Relaxed structures: BaSrHgAs2

Films of BaSrHgAs2 with (11-20) faces were cut to different thicknesses. Each has the bulk's composition, and bare surfaces. Indices refer to the conventional cell of the ordered crystal (P3m1). The in-plane lattice was held at the bulk's, and all atoms relaxed.

The (11-20) surface of BaSrHgAs2 (P3m1), 4.6 Å film, relaxed in PBEsol (VASP):
10
Lattice="8.1529 0 0 0 7.9798 0 0 0 15.3039" pbc="T T F"
Hg 1.631 5.054 5.739
Sr 1.631 1.064 6.518
As 3.514 3.48 6.496
As 7.9 6.628 6.496
Ba 5.707 1.064 7.087
Ba 5.707 5.053 8.217
As 7.9 2.638 8.808
Sr 1.631 5.054 8.786
As 3.514 7.47 8.808
Hg 1.631 1.064 9.565

The (11-20) surface of BaSrHgAs2 (P3m1), 6.9 Å film, relaxed in PBEsol (VASP):
15
Lattice="8.1529 0 0 0 7.9798 0 0 0 17.6077" pbc="T T F"
Hg 1.9 5.369 5.787
As 7.956 6.78 6.257
As 3.675 3.679 6.375
Ba 5.72 1.181 6.649
Sr 1.795 1.252 6.756
As 7.823 2.355 8.804
Sr 1.863 4.691 8.804
Ba 5.663 5.092 8.804
Hg 0.078 7.443 8.804
As 3.63 7.734 8.804
Sr 1.795 1.252 10.851
Ba 5.72 1.181 10.958
As 3.675 3.679 11.233
As 7.956 6.78 11.351
Hg 1.9 5.369 11.821

The (11-20) surface of BaSrHgAs2 (P3m1), 9.2 Å film, relaxed in PBEsol (VASP):
20
Lattice="8.1529 0 0 0 7.9798 0 0 0 19.9116" pbc="T T F"
Hg 1.799 5.369 5.986
As 7.925 6.901 6.266
As 3.65 3.731 6.388
Ba 5.754 1.325 6.662
Sr 1.904 1.265 6.789
Ba 5.798 5.1 8.501
As 3.863 7.725 8.63
As 7.993 2.425 8.792
Hg 8.054 7.641 8.813
Sr 2.178 5.066 9.114
Sr 2.178 1.076 10.798
Hg 8.054 3.651 11.099
As 7.993 6.414 11.12
As 3.863 3.735 11.282
Ba 5.798 1.11 11.41
Sr 1.904 5.255 13.122
Ba 5.754 5.315 13.249
As 3.65 7.721 13.524
As 7.925 2.911 13.645
Hg 1.799 1.379 13.925
